Relaxed structures: Hg2AsI

Films of Hg2AsI with (11-20) faces were cut to different thicknesses. Each has the bulk's composition, and bare surfaces. Indices refer to the conventional cell of the ordered crystal (R3m). The in-plane lattice was held at the bulk's, and all atoms relaxed.

The (11-20) surface of Hg2AsI (R3m), 4.5 Å film, relaxed in LDA (VASP):
8
Lattice="7.8925 0.0005 0 -2.5135 7.2928 0 0 0 15.2262" pbc="T T F"
As 3.901 2.572 6.01
I -0.889 6.163 6.78
Hg 6.097 3.392 6.884
Hg 4.25 0.636 7.589
Hg 2.994 4.283 7.638
Hg 4.84 7.038 8.343
I 0.368 2.517 8.447
As 2.645 6.219 9.216

The (11-20) surface of Hg2AsI (R3m), 6.7 Å film, relaxed in LDA (VASP):
12
Lattice="7.8925 0.0005 0 -2.5135 7.2928 0 0 0 17.4523" pbc="T T F"
As 3.638 2.572 6.213
Hg 5.631 4.004 6.621
I -0.808 6.313 6.585
Hg 4.63 0.441 7.143
I 0.035 2.746 8.726
Hg 3.207 3.018 8.726
As 2.983 5.933 8.726
Hg 5.156 7.228 8.726
Hg 4.63 0.441 10.309
Hg 5.631 4.004 10.832
I -0.808 6.313 10.868
As 3.638 2.572 11.239

The (11-20) surface of Hg2AsI (R3m), 8.9 Å film, relaxed in LDA (VASP):
16
Lattice="7.8925 0.0005 0 -2.5135 7.2928 0 0 0 19.6785" pbc="T T F"
As 3.663 2.673 6.128
Hg 5.672 4.049 6.575
I -0.846 6.372 6.801
Hg 4.525 0.612 7.263
I 0.147 2.683 8.572
Hg 3.303 3.279 8.642
As 2.742 6.017 8.741
Hg 5 7.135 8.872
Hg 6.257 3.489 10.807
As 3.999 2.371 10.938
Hg 2.046 6.925 11.037
I -1.109 6.33 11.107
Hg 3.268 4.259 12.416
I 0.41 2.726 12.878
Hg 6.929 0.402 13.103
As 2.406 6.319 13.55
